Relaxed structures from a DFT study of Y on As's site in As2Te3 (C2/m)

They can include metastable forms and reference structures, such as a clean host or a free molecule. Learned potentials proposed many of the starting structures, and made any amorphous part.

A periodic cell (19 As, 30 Te and 1 Y atoms), relaxed in r2SCAN+rVV10:
50
Lattice="-0.8559 0 9.9521 7.3066 -10.0542 0.0239 7.3066 10.0542 0.0239" pbc="T T T"
Te 5.449 -5.973 0.351
Te 5.325 -1.978 0.404
Te 12.809 0.003 0.356
Te 5.327 1.986 0.405
Te 5.451 5.98 0.352
As 10.153 -4.104 1.344
As 10.152 4.109 1.346
As 10.338 0 1.485
As 2.776 -1.939 1.568
As 2.777 1.947 1.564
Te 7.543 -3.921 2.702
Te 7.622 0.002 2.72
Te 7.546 3.927 2.709
Te 7.405 -7.986 2.82
Te 7.405 7.994 2.826
Te 3.601 -4.02 3.371
Te 11.097 -2.03 3.414
Te 3.522 0.004 3.4
Te 11.097 2.031 3.414
Te 3.601 4.027 3.369
As 8.406 -5.957 4.216
As 8.605 -1.98 4.235
As 8.607 1.981 4.238
As 8.407 5.963 4.222
Y 0.945 0.007 4.998
As 12.254 0.005 5.495
As 5.353 -5.977 5.698
As 5.247 -1.998 5.696
As 5.25 2.004 5.7
As 5.361 5.983 5.701
Te 10.208 -4.019 6.582
Te 2.723 -2.051 6.559
Te 2.727 2.06 6.559
Te 10.201 4.022 6.584
Te 9.955 0.001 6.693
Te 6.334 -8.138 6.985
Te 6.335 8.143 6.986
Te 6.319 -3.935 7.208
Te 6.251 0 7.177
Te 6.324 3.938 7.212
As 3.625 -4.041 8.623
As 10.918 -2.015 8.588
As 10.916 2.022 8.589
As 3.63 4.047 8.621
As 3.519 0.003 8.716
Te 8.398 -6.007 9.591
Te 8.444 -1.967 9.627
Te 8.444 1.968 9.627
Te 8.393 6.012 9.596
Te 0.99 0.002 9.661

A periodic cell (19 As, 30 Te and 1 Y atoms, charge -2), relaxed in r2SCAN+rVV10:
50
Lattice="-0.8559 0 9.9521 7.3066 -10.0542 0.0239 7.3066 10.0542 0.0239" pbc="T T T"
Te 5.394 -6.034 0.381
Te 5.334 -2.016 0.423
Te 12.699 0.003 0.401
Te 5.338 2.021 0.421
Te 5.398 6.041 0.378
As 10.07 -4.126 1.337
As 10.065 4.127 1.342
As 2.77 -1.919 1.555
As 10.247 0.001 1.55
As 2.774 1.924 1.553
Te 7.425 -3.984 2.669
Te 7.482 -0.001 2.703
Te 7.421 3.984 2.672
Te 7.363 8.112 2.848
Te 7.365 -8.107 2.85
Te 3.509 -4.017 3.395
Te 10.945 -2.03 3.412
Te 3.55 0.002 3.368
Te 10.939 2.035 3.41
Te 3.517 4.022 3.392
As 8.307 -6.005 4.176
As 8.439 -2.008 4.181
As 8.437 2.01 4.182
As 8.3 6.012 4.176
Y 1.017 0.003 5.034
As 12.272 0.003 5.538
As 5.53 -5.975 5.822
As 5.426 -2.015 5.823
As 5.427 2.007 5.821
As 5.528 5.979 5.818
Te 10.31 -4.017 6.529
Te 10.311 4.022 6.528
Te 2.862 -2.047 6.565
Te 2.864 2.048 6.563
Te 9.91 0.002 6.677
Te 6.391 -8.306 7.021
Te 6.393 8.318 7.019
Te 6.427 -3.978 7.311
Te 6.356 0.001 7.298
Te 6.427 3.984 7.301
As 3.641 -4.089 8.643
As 10.825 -1.991 8.614
As 10.822 1.995 8.611
As 3.645 4.09 8.641
As 3.572 -0.001 8.713
Te 8.377 -6.048 9.557
Te 8.348 -1.987 9.628
Te 1.016 -0.001 9.636
Te 8.345 1.99 9.626
Te 8.374 6.049 9.558

A periodic cell (19 As, 30 Te and 1 Y atoms), relaxed in r2SCAN+rVV10:
50
Lattice="-0.8559 0 9.9521 7.3066 -10.0542 0.0239 7.3066 10.0542 0.0239" pbc="T T T"
Te 5.378 -6.104 0.377
Te 5.522 -2.123 0.439
Te 5.523 2.125 0.438
Te 5.381 6.106 0.379
Te 12.682 -0.001 0.496
As 10.133 -3.964 1.425
As 10.152 -0.002 1.427
As 10.128 3.961 1.419
As 2.942 -2.015 1.458
As 2.941 2.019 1.454
Te 7.34 0 2.576
Te 7.424 -4.077 2.683
Te 7.424 4.076 2.686
Te 7.56 -8.012 2.896
Te 7.561 8.011 2.897
Te 3.725 -4.098 3.417
Te 10.821 -1.993 3.44
Te 3.761 -0.002 3.406
Te 10.821 1.989 3.435
Te 3.724 4.096 3.412
As 8.305 -1.993 4.116
As 8.305 1.991 4.115
As 8.575 -6.007 4.347
As 1.294 0 4.323
As 8.574 6.004 4.349
As 5.07 -2.113 5.586
As 5.08 2.108 5.597
As 5.315 -6.063 5.774
As 12.728 -0.001 5.827
As 5.321 6.063 5.779
Te 2.594 -2.111 6.537
Te 2.597 2.111 6.535
Te 10.221 -0.001 6.559
Te 10.161 -3.954 6.657
Te 10.158 3.952 6.66
Te 6.284 -0.003 6.865
Te 6.259 -3.995 7.162
Te 6.263 3.994 7.168
Te 6.356 -8.045 7.31
Te 6.359 8.045 7.313
Y 3.678 0.001 8.445
As 3.616 -4.163 8.623
As 10.912 -1.947 8.587
As 10.915 1.946 8.587
As 3.621 4.165 8.624
Te 8.385 -1.982 9.58
Te 8.386 1.975 9.581
Te 8.4 -6.02 9.659
Te 8.397 6.017 9.658
Te 0.988 -0.003 9.816

A periodic cell (19 As, 30 Te and 1 Y atoms, charge -2), relaxed in r2SCAN+rVV10:
50
Lattice="-0.8559 0 9.9521 7.3066 -10.0542 0.0239 7.3066 10.0542 0.0239" pbc="T T T"
Te 5.356 -6.128 0.43
Te 5.487 2.021 0.353
Te 5.298 6.087 0.396
Te 5.513 -2.177 0.454
Te 12.63 -0.04 0.553
As 2.912 -2.06 1.315
As 10.034 -4.003 1.42
As 10.073 0 1.454
As 3.006 1.926 1.47
As 10.125 4.03 1.487
Te 7.273 -0.015 2.585
Te 7.341 4.091 2.55
Te 7.329 -4.129 2.733
Te 7.533 -8.046 2.834
Te 7.501 8.03 2.806
Te 3.669 4.116 3.33
Te 3.627 -4.135 3.357
Te 3.718 -0.062 3.384
Te 10.706 -1.994 3.46
Te 10.735 1.999 3.456
As 8.206 2.057 4.049
As 8.192 -2.002 4.154
As 8.467 6.014 4.242
As 8.526 -6.052 4.304
As 1.25 -0.043 4.265
As 5.197 2.287 5.509
As 5.345 6.204 5.806
As 5.516 -6.174 5.883
As 12.825 -0.037 5.913
As 5.284 -2.081 6.048
Te 2.649 -2.242 6.442
Te 10.292 0.012 6.525
Te 2.732 2.067 6.497
Te 10.15 -3.952 6.642
Te 10.294 3.901 6.622
Te 6.571 0.525 6.897
Te 6.329 4.084 7.08
Te 6.46 -8.128 7.412
Te 6.316 -4.116 7.374
Te 6.384 8.021 7.429
Y 3.926 -0.193 8.238
As 3.643 -4.247 8.614
As 10.852 -1.959 8.628
As 10.866 1.915 8.631
As 3.579 4.135 8.588
Te 8.351 1.965 9.542
Te 8.385 -6.067 9.626
Te 8.322 -1.968 9.577
Te 1.186 -0.033 9.645
Te 8.367 5.949 9.6

A periodic cell (39 As, 60 Te and 1 Y atoms), relaxed in r2SCAN+rVV10:
100
Lattice="-14.6132 0 -0.0479 -6.4507 10.0542 -9.9761 -6.4507 -10.0542 -9.9761" pbc="T T T"
Te -14.801 0.001 -19.578
As -17.355 0.001 -18.508
Te -12.753 -2.109 -17.058
Te -19.951 -0.001 -17.056
Te -12.751 2.112 -17.059
Te -16.415 -2.033 -16.568
Te -16.416 2.032 -16.574
Te -23.948 -0.003 -16.525
As -11.669 -4.066 -15.587
As -11.664 4.067 -15.589
As -18.872 -2.004 -15.54
As -18.872 2.014 -15.542
Y -12.033 0.002 -14.917
As -15.307 -0.006 -14.55
As -15.077 -4.059 -14.403
As -22.436 -2 -14.432
As -22.434 1.995 -14.428
As -15.094 4.055 -14.417
Te -17.51 -4.034 -13.354
Te -17.659 -0.001 -13.357
Te -17.526 4.036 -13.363
Te -10.237 -6.051 -13.287
Te -10.271 -2.035 -13.342
Te -10.272 2.036 -13.341
Te -10.238 6.053 -13.288
Te -13.989 -1.947 -12.984
Te -13.991 1.953 -12.991
Te -21.343 -3.992 -12.889
Te -21.361 -0.002 -12.911
Te -21.345 3.989 -12.887
Te -14.013 -6.045 -12.835
Te -14.023 6.041 -12.848
As -9.321 -8.064 -11.351
As -16.66 -6.071 -11.363
As -16.671 -2.027 -11.373
As -16.668 2.017 -11.369
As -16.668 6.067 -11.373
As -9.328 8.061 -11.356
As -9.309 -4.099 -11.325
As -9.348 0 -11.349
As -9.305 4.097 -11.32
Te -11.866 -8.054 -10.271
Te -19.191 -6.02 -10.318
Te -11.88 -4.026 -10.29
Te -19.15 -2.003 -10.321
Te -11.888 0.004 -10.291
Te -19.152 1.991 -10.324
Te -11.881 4.03 -10.294
Te -19.194 6.018 -10.329
Te -11.87 8.05 -10.272
Te -15.682 -4.021 -9.659
Te -15.689 4.029 -9.665
Te -15.714 -8.046 -9.593
Te -8.363 -5.998 -9.627
Te -8.377 -1.981 -9.64
Te -15.661 0.005 -9.65
Te -8.378 1.991 -9.64
Te -8.363 6.004 -9.627
Te -15.716 8.045 -9.598
As -10.937 -5.995 -8.564
As -18.221 -4.065 -8.592
As -18.23 4.067 -8.599
As -10.943 5.999 -8.567
As -18.267 -8.104 -8.451
As -10.914 -1.991 -8.543
As -18.163 0 -8.537
As -10.916 2.008 -8.539
As -18.264 8.106 -8.45
Te -13.502 -6.016 -7.086
Te -6.211 -3.948 -7.118
Te -13.519 -2.003 -7.092
Te -6.199 0.001 -7.097
Te -13.521 2.021 -7.096
Te -6.217 3.952 -7.117
Te -13.504 6.023 -7.088
Te -17.342 -6.017 -6.632
Te -9.985 -3.994 -6.613
Te -17.28 -2.002 -6.609
Te -10.009 0.008 -6.616
Te -17.286 2.009 -6.614
Te -9.989 4.003 -6.612
Te -17.347 6.015 -6.632
As -12.416 -4.003 -5.559
As -5.128 -1.993 -5.577
As -12.446 0.008 -5.582
As -5.133 1.997 -5.58
As -12.423 4.015 -5.565
As -15.962 -4.014 -4.387
As -15.965 -0.001 -4.4
As -15.961 4.011 -4.387
As -8.66 -1.993 -4.335
As -8.655 1.994 -4.329
Te -11.121 -2 -3.346
Te -3.779 0.003 -3.291
Te -11.115 2.008 -3.338
Te -14.874 -2.016 -2.877
Te -14.871 2.017 -2.877
Te -7.579 -0.002 -2.811
As -10.225 0.001 -1.319
Te -12.763 0.001 -0.273

A periodic cell (19 As, 30 Te and 1 Y atoms, charge -1, atomic moments summing to 0.5 μB), relaxed in r2SCAN+rVV10:
50
Lattice="-0.8559 0 9.9521 7.3066 -10.0542 0.0239 7.3066 10.0542 0.0239" pbc="T T T"
Te 5.404 -6.018 0.359
Te 5.335 -2.004 0.428
Te 12.728 0.002 0.384
Te 5.337 2.009 0.426
Te 5.407 6.023 0.36
As 10.098 -4.116 1.337
As 10.097 4.119 1.341
As 10.259 0.001 1.527
As 2.771 -1.932 1.582
As 2.774 1.937 1.578
Te 7.486 -3.963 2.693
Te 7.535 0 2.698
Te 7.486 3.965 2.698
Te 7.398 -8.056 2.859
Te 7.397 8.06 2.862
Te 3.556 -4.022 3.385
Te 10.99 -2.029 3.403
Te 3.548 0.003 3.394
Te 10.989 2.031 3.403
Te 3.558 4.026 3.382
As 8.369 -5.98 4.208
As 8.498 -1.998 4.199
As 8.499 1.998 4.201
As 8.366 5.984 4.211
Y 1.003 0.004 5.038
As 12.273 0.003 5.546
As 5.453 -5.976 5.782
As 5.344 -2.02 5.789
As 5.345 2.02 5.789
As 5.455 5.981 5.783
Te 10.27 -4.016 6.536
Te 10.268 4.019 6.535
Te 2.798 -2.05 6.556
Te 2.801 2.054 6.557
Te 9.912 0.001 6.675
Te 6.35 -8.239 7.025
Te 6.352 8.246 7.024
Te 6.381 -3.964 7.294
Te 6.312 0.001 7.258
Te 6.384 3.966 7.292
As 3.625 -4.064 8.642
As 10.833 -1.999 8.605
As 10.831 2.004 8.602
As 3.629 4.067 8.641
As 3.538 -0.001 8.732
Te 8.379 -6.033 9.575
Te 8.357 -1.986 9.619
Te 8.355 1.989 9.62
Te 8.374 6.035 9.579
Te 0.991 0 9.659

A periodic cell (39 As, 60 Te and 1 Y atoms, charge -1, atomic moments summing to 0.5 μB), relaxed in r2SCAN+rVV10:
100
Lattice="-14.6132 0 -0.0479 -6.4507 10.0542 -9.9761 -6.4507 -10.0542 -9.9761" pbc="T T T"
Te -14.772 0 -19.624
As -17.328 0.009 -18.536
Te -12.72 -2.083 -17.08
Te -19.923 0.001 -17.099
Te -12.71 2.109 -17.093
Te -16.408 -2.038 -16.623
Te -23.93 0.005 -16.567
Te -16.412 2.036 -16.634
As -11.641 -4.048 -15.63
As -18.84 -1.991 -15.582
As -18.842 2.014 -15.59
As -11.64 4.072 -15.618
Y -11.996 0.007 -14.917
As -22.386 -2.015 -14.455
As -15.231 -0.032 -14.515
As -22.383 1.983 -14.458
As -15.075 4.095 -14.462
As -15.067 -4.115 -14.437
Te -17.473 -4.038 -13.375
Te -10.212 -2.034 -13.355
Te -17.61 0.002 -13.379
Te -10.205 2.021 -13.352
Te -17.485 4.029 -13.403
Te -10.207 -6.048 -13.313
Te -10.203 6.047 -13.312
Te -13.933 -1.902 -13.009
Te -13.933 1.906 -13.034
Te -13.995 -6.062 -12.892
Te -21.312 -3.998 -12.924
Te -21.317 -0.003 -12.944
Te -21.309 3.984 -12.916
Te -14.012 6.051 -12.905
As -9.301 -8.067 -11.383
As -16.622 -6.097 -11.399
As -16.641 -2.049 -11.418
As -9.324 -0.01 -11.375
As -16.624 2.013 -11.415
As -16.652 6.066 -11.418
As -9.305 8.045 -11.391
As -9.293 -4.097 -11.349
As -9.283 4.078 -11.345
Te -19.157 -6.033 -10.359
Te -19.116 -2.002 -10.359
Te -19.104 1.995 -10.358
Te -19.177 6.025 -10.359
Te -11.842 -8.051 -10.303
Te -11.856 -4.016 -10.332
Te -11.863 -0.001 -10.347
Te -11.854 4.018 -10.331
Te -11.847 8.046 -10.306
Te -8.33 -6.002 -9.663
Te -15.661 -4.018 -9.698
Te -8.348 -1.992 -9.662
Te -15.626 0.009 -9.665
Te -8.351 1.995 -9.668
Te -15.665 4.032 -9.713
Te -8.341 6.005 -9.666
Te -15.682 -8.058 -9.634
Te -15.696 8.045 -9.642
As -10.908 -6.004 -8.588
As -18.204 -4.065 -8.641
As -10.89 -1.985 -8.575
As -18.117 0.007 -8.567
As -10.89 2.019 -8.576
As -18.2 4.077 -8.646
As -10.915 6.025 -8.593
As -18.25 -8.1 -8.482
As -18.241 8.119 -8.482
Te -13.493 2.023 -7.151
Te -6.187 3.966 -7.153
Te -13.474 -6.018 -7.124
Te -6.191 -3.949 -7.138
Te -13.495 -1.996 -7.142
Te -6.169 0.007 -7.117
Te -13.473 6.033 -7.123
Te -17.332 -6.018 -6.662
Te -9.967 -3.99 -6.651
Te -17.265 -2.012 -6.658
Te -10.001 0.005 -6.656
Te -17.266 2.016 -6.653
Te -9.967 3.998 -6.652
Te -17.325 6.025 -6.663
As -12.392 -4.006 -5.607
As -5.105 -1.985 -5.612
As -12.443 0.015 -5.645
As -5.103 2.013 -5.616
As -12.394 4.028 -5.614
As -15.937 -4.031 -4.407
As -8.654 -1.983 -4.379
As -15.954 -0.015 -4.442
As -8.65 1.966 -4.371
As -15.942 4.002 -4.41
Te -11.105 -2 -3.374
Te -11.094 2.004 -3.364
Te -3.761 0.001 -3.325
Te -14.853 -2.016 -2.917
Te -7.567 -0.009 -2.852
Te -14.853 1.996 -2.922
As -10.199 -0.008 -1.357
Te -12.743 -0.001 -0.303

A periodic cell (19 As, 30 Te and 1 Y atoms), relaxed in HSE06:
50
Lattice="-0.8559 0 9.9521 7.3066 -10.0542 0.0239 7.3066 10.0542 0.0239" pbc="T T T"
Te 5.434 -5.975 0.334
Te 12.794 0.002 0.342
Te 5.435 5.982 0.336
Te 5.298 -1.981 0.4
Te 5.3 1.988 0.399
As 10.176 -4.119 1.338
As 10.174 4.123 1.341
As 10.361 0 1.483
As 2.782 -1.924 1.584
As 2.783 1.932 1.578
Te 7.586 -3.922 2.702
Te 7.658 0.002 2.723
Te 7.588 3.927 2.708
Te 7.425 -7.962 2.838
Te 7.426 7.967 2.842
Te 3.601 -4.001 3.373
Te 11.098 -2.023 3.408
Te 3.534 0.005 3.386
Te 11.098 2.024 3.409
Te 3.601 4.007 3.371
As 8.431 -5.951 4.214
As 8.625 -1.982 4.22
As 8.627 1.983 4.222
As 8.432 5.956 4.22
Y 0.978 0.006 4.983
As 12.241 0.006 5.485
As 5.339 -5.975 5.689
As 5.208 -1.987 5.719
As 5.212 1.993 5.722
As 5.347 5.984 5.693
Te 10.214 -4.005 6.585
Te 2.71 -2.055 6.56
Te 2.714 2.063 6.561
Te 10.207 4.009 6.585
Te 9.958 0.002 6.693
Te 6.311 -8.145 6.947
Te 6.312 8.154 6.951
Te 6.276 -3.931 7.191
Te 6.208 0.001 7.183
Te 6.282 3.935 7.194
As 3.606 -4.05 8.631
As 10.914 -2.014 8.589
As 10.912 2.02 8.59
As 3.611 4.056 8.631
As 3.502 0.002 8.736
Te 8.404 -5.994 9.61
Te 8.477 -1.976 9.649
Te 8.399 5.995 9.614
Te 0.997 0.001 9.684
Te 8.476 1.978 9.652

A periodic cell (19 As, 30 Te and 1 Y atoms, charge -1, net moment 1 μB), relaxed in HSE06:
50
Lattice="-0.8559 0 9.9521 7.3066 -10.0542 0.0239 7.3066 10.0542 0.0239" pbc="T T T"
Te 5.395 -5.999 0.351
Te 5.293 -1.992 0.415
Te 12.738 0.004 0.372
Te 5.295 2.001 0.415
Te 5.397 6.007 0.352
As 10.126 -4.123 1.33
As 10.122 4.129 1.333
As 10.317 0.001 1.52
As 2.771 -1.917 1.578
As 2.773 1.927 1.573
Te 7.512 -3.948 2.661
Te 7.571 0.002 2.679
Te 7.513 3.954 2.666
Te 7.397 -8.027 2.847
Te 7.397 8.035 2.849
Te 3.539 -4.004 3.375
Te 11 -2.021 3.392
Te 3.542 0.005 3.364
Te 11.001 2.025 3.392
Te 3.54 4.01 3.373
As 8.364 -5.967 4.176
As 8.524 -1.992 4.166
As 8.526 1.995 4.168
As 8.364 5.975 4.179
Y 1.009 0.006 5.005
As 12.275 0.006 5.546
As 5.468 -5.956 5.781
As 5.325 -2.001 5.799
As 5.329 2.006 5.8
As 5.475 5.965 5.784
Te 10.302 -4.007 6.54
Te 10.295 4.014 6.542
Te 2.803 -2.049 6.556
Te 2.807 2.058 6.556
Te 9.946 0.003 6.683
Te 6.355 -8.241 6.976
Te 6.357 8.254 6.978
Te 6.35 -3.938 7.283
Te 6.276 0.001 7.251
Te 6.355 3.943 7.284
As 3.614 -4.063 8.641
As 10.868 -2.008 8.595
As 10.865 2.017 8.595
As 3.619 4.07 8.639
As 3.52 0.003 8.726
Te 8.397 -6.01 9.577
Te 8.426 -1.986 9.627
Te 8.424 1.99 9.629
Te 8.391 6.014 9.581
Te 1.006 0.002 9.659

A periodic cell (19 As, 30 Te and 1 Y atoms), relaxed in DD-RSH-CAM:
50
Lattice="-0.8559 0 9.9521 7.3066 -10.0542 0.0239 7.3066 10.0542 0.0239" pbc="T T T"
Te 5.464 -5.974 0.32
Te 12.822 0.002 0.325
Te 5.465 5.98 0.322
Te 5.315 -1.979 0.409
Te 5.316 1.985 0.41
As 10.173 -4.117 1.335
As 10.171 4.121 1.338
As 10.359 -0.001 1.469
As 2.779 -1.931 1.573
As 2.78 1.941 1.566
Te 7.426 -7.964 2.822
Te 7.622 -3.919 2.759
Te 7.697 0.001 2.783
Te 7.627 3.924 2.766
Te 7.428 7.97 2.83
Te 3.649 -3.995 3.383
Te 11.17 -2.032 3.421
Te 3.511 0.004 3.416
Te 11.171 2.031 3.423
Te 3.646 4.002 3.381
As 8.463 -5.976 4.254
As 8.691 -1.98 4.292
As 8.694 1.979 4.296
As 8.467 5.98 4.261
Y 0.916 0.008 4.99
As 12.158 0.008 5.386
As 5.289 -5.985 5.641
As 5.304 5.996 5.649
As 5.155 -1.99 5.673
As 5.159 1.996 5.677
Te 10.17 -4.022 6.593
Te 2.656 -2.047 6.587
Te 2.661 2.056 6.587
Te 10.158 4.024 6.595
Te 9.902 0.001 6.682
Te 6.277 -8.135 6.927
Te 6.282 8.145 6.934
Te 6.244 -3.933 7.15
Te 6.175 0.001 7.158
Te 6.252 3.937 7.156
As 3.629 -4.041 8.615
As 10.943 -2.019 8.58
As 10.941 2.025 8.583
As 3.634 4.048 8.614
As 3.516 0.001 8.738
Te 8.402 -6 9.611
Te 8.399 6.002 9.618
Te 8.484 -1.968 9.655
Te 0.985 0.001 9.691
Te 8.483 1.972 9.657

A periodic cell (19 As, 30 Te and 1 Y atoms, charge -1, net moment 1 μB), relaxed in DD-RSH-CAM:
50
Lattice="-0.8559 0 9.9521 7.3066 -10.0542 0.0239 7.3066 10.0542 0.0239" pbc="T T T"
Te 5.411 -6.006 0.359
Te 5.311 -1.992 0.423
Te 12.748 0.004 0.372
Te 5.314 2.001 0.423
Te 5.414 6.014 0.36
As 10.119 -4.121 1.337
As 10.115 4.127 1.34
As 10.302 0.001 1.517
As 2.764 -1.924 1.571
As 2.765 1.933 1.565
Te 7.506 -3.946 2.662
Te 7.569 0.002 2.675
Te 7.507 3.952 2.668
Te 7.387 -8.05 2.836
Te 7.386 8.058 2.839
Te 3.541 -4.002 3.388
Te 11.011 -2.029 3.398
Te 3.531 0.005 3.385
Te 11.012 2.032 3.398
Te 3.542 4.009 3.386
As 8.35 -5.976 4.183
As 8.522 -1.989 4.183
As 8.525 1.992 4.186
As 8.349 5.985 4.187
Y 0.991 0.006 5.011
As 12.257 0.006 5.519
As 5.473 -5.961 5.774
As 5.339 -2.008 5.784
As 5.343 2.013 5.785
As 5.481 5.97 5.777
Te 10.291 -4.012 6.531
Te 10.283 4.019 6.533
Te 2.804 -2.051 6.556
Te 2.807 2.059 6.555
Te 9.923 0.003 6.676
Te 6.353 -8.242 6.988
Te 6.355 8.255 6.99
Te 6.363 -3.943 7.293
Te 6.287 0.001 7.253
Te 6.37 3.949 7.294
As 3.63 -4.06 8.632
As 10.877 -2.01 8.591
As 10.874 2.019 8.592
As 3.636 4.068 8.63
As 3.535 0.003 8.711
Te 8.393 -6.021 9.572
Te 8.413 -1.986 9.623
Te 0.999 0.002 9.646
Te 8.41 1.989 9.624
Te 8.387 6.025 9.577

A periodic cell (20 As and 30 Te atoms), relaxed in DD-RSH-CAM:
50
Lattice="-0.8559 0 9.9521 7.3066 -10.0542 0.0239 7.3066 10.0542 0.0239" pbc="T T T"
Te 5.413 -6.025 0.29
Te 5.402 -2.006 0.324
Te 12.748 0.001 0.287
Te 5.402 2.01 0.324
Te 5.416 6.028 0.292
As 10.208 -4.029 1.38
As 2.893 -2.004 1.384
As 10.253 -0.003 1.398
As 2.892 2.01 1.381
As 10.205 4.031 1.381
Te 7.544 -8.028 2.753
Te 7.594 -3.995 2.792
Te 7.639 0.001 2.822
Te 7.598 3.995 2.801
Te 7.546 8.028 2.758
Te 3.744 -3.995 3.349
Te 3.704 0.002 3.341
Te 3.738 3.996 3.349
Te 11.126 -2.03 3.377
Te 11.131 2.027 3.38
As 8.591 -6.023 4.243
As 1.24 0.001 4.201
As 8.598 6.023 4.249
As 8.679 -2.005 4.286
As 8.684 2.002 4.291
As 12.403 0.006 5.641
As 5.14 -6.02 5.667
As 5.205 -2.002 5.723
As 5.213 2.004 5.727
As 5.152 6.024 5.673
Te 10.017 -4.038 6.616
Te 2.742 -1.996 6.592
Te 9.978 0 6.62
Te 2.749 2 6.59
Te 10.007 4.04 6.617
Te 6.172 -8.048 7.101
Te 6.176 8.055 7.103
Te 6.2 -4.028 7.182
Te 6.219 -0.001 7.226
Te 6.207 4.03 7.188
As 3.596 -4.001 8.547
As 10.924 -2.025 8.545
As 3.569 0.002 8.542
As 10.921 2.027 8.549
As 3.599 4.004 8.546
Te 8.382 -6.028 9.644
Te 1.058 0 9.607
Te 8.38 6.028 9.65
Te 8.408 -2.002 9.662
Te 8.407 2.001 9.665

A periodic cell (19 As, 30 Te and 1 Y atoms), relaxed in r2SCAN+rVV10:
50
Lattice="-0.8559 0 9.9521 7.3066 -10.0542 0.0239 7.3066 10.0542 0.0239" pbc="T T T"
Te 5.466 -5.97 0.335
Te 12.829 0.001 0.337
Te 5.469 5.975 0.336
Te 5.345 -1.969 0.42
Te 5.344 1.977 0.417
As 10.164 -4.122 1.335
As 10.161 4.128 1.337
As 10.347 -0.001 1.456
As 2.784 -1.932 1.564
As 2.785 1.942 1.558
Te 7.424 -7.975 2.831
Te 7.6 -3.908 2.766
Te 7.669 0.001 2.798
Te 7.604 3.913 2.773
Te 7.426 7.982 2.837
Te 3.66 -3.995 3.38
Te 11.161 -2.034 3.423
Te 3.5 0.004 3.42
Te 11.163 2.034 3.426
Te 3.656 4.001 3.378
As 8.465 -5.971 4.242
As 8.469 5.976 4.248
As 8.676 -1.977 4.303
As 8.678 1.977 4.306
Y 0.907 0.007 4.993
As 12.181 0.008 5.386
As 5.292 -5.984 5.655
As 5.165 -1.987 5.669
As 5.171 1.994 5.674
As 5.305 5.995 5.664
Te 10.159 -4.017 6.599
Te 2.655 -2.04 6.567
Te 2.66 2.048 6.569
Te 10.149 4.019 6.601
Te 9.921 0.001 6.672
Te 6.293 -8.119 6.96
Te 6.298 8.127 6.967
Te 6.266 -3.92 7.145
Te 6.198 0.001 7.139
Te 6.275 3.925 7.152
As 3.632 -4.031 8.61
As 10.943 -2.019 8.583
As 10.94 2.024 8.587
As 3.637 4.039 8.609
As 3.524 0.001 8.726
Te 8.385 -5.996 9.595
Te 8.461 -1.975 9.639
Te 8.46 1.979 9.642
Te 8.381 5.998 9.598
Te 0.979 0.002 9.672
